Relaxed structures: Mg4ZrSnSi2N8

One point defect at a time was put into Mg4ZrSnSi2N8: N vacancy (site 8 of 8); Sn-on-Si antisite (site 2 of 2). The perfect cell has 32 atoms. Its lattice was held, and the atoms relaxed.

A neutral N vacancy (site 8 of 8) in Mg4ZrSnSi2N8 (P1), 32-atom cell, spin-polarized, relaxed in PBE (VASP):
31
Lattice="5.0954 -5.7329 -0.0201 5.1035 5.7387 0.0078 5.1009 0.0479 6.7852" pbc="T T T"
Mg 5.181 -2.453 0.912
Zr 7.684 -0.464 0.93
Zr 2.653 -0.432 0.931
N 5.603 -0.4 0.884
Mg 5.201 3.307 0.879
N 5.668 5.328 0.904
N 8.16 -2.504 1.085
N 8.131 3.228 1.051
Si 7.687 -3.288 2.611
Mg 5.193 0.636 2.63
Mg 10.279 0.573 2.626
N 8.16 0.728 2.564
N 3.079 0.768 2.575
Si 7.732 2.417 2.563
N 5.913 -3.187 2.785
N 8.428 -2.489 4.018
N 8.453 3.249 3.957
Mg 12.822 -0.52 4.139
Si 10.181 -2.4 4.218
N 10.737 -0.753 4.159
N 5.618 -0.676 4.178
Mg 7.708 -0.516 4.172
Si 10.228 3.362 4.154
N 10.698 -3.195 5.722
N 10.673 2.627 5.712
Sn 10.267 0.524 5.807
Mg 7.694 -3.273 5.869
N 13.252 0.426 5.913
Sn 5.151 0.476 5.852
N 8.156 0.456 5.908
Mg 7.756 2.49 5.86

A neutral Sn-on-Si antisite (site 2 of 2) in Mg4ZrSnSi2N8 (P1), 32-atom cell, relaxed in PBE (VASP):
32
Lattice="5.0954 -5.7329 -0.0201 5.1035 5.7387 0.0078 5.1009 0.0479 6.7852" pbc="T T T"
Mg 5.153 -2.462 0.876
Zr 2.607 -0.46 0.932
N 5.658 -0.463 0.896
Zr 7.733 -0.471 0.931
Mg 5.193 3.284 0.935
N 5.63 5.318 0.854
N 8.189 -2.511 1.03
N 8.144 3.244 1.106
Si 7.74 -3.327 2.533
N 8.16 0.784 2.532
N 5.985 -3.317 2.568
Mg 5.185 0.62 2.588
Mg 10.245 0.555 2.57
N 3.104 0.718 2.551
Si 7.631 2.454 2.611
N 5.866 2.569 2.782
N 8.423 -2.489 3.955
N 8.224 3.281 4.046
Si 10.188 -2.389 4.146
Mg 12.739 -0.469 4.143
N 10.651 -0.68 4.197
N 5.763 -0.458 4.201
Mg 7.816 -0.458 4.158
Sn 10.264 3.346 4.185
N 10.62 -3.14 5.712
Sn 5.142 0.547 5.849
Mg 7.811 -3.274 5.903
N 13.267 0.415 5.905
N 8.183 0.466 5.941
Sn 10.259 0.453 5.893
N 10.83 2.426 5.935
Mg 7.662 2.484 5.909
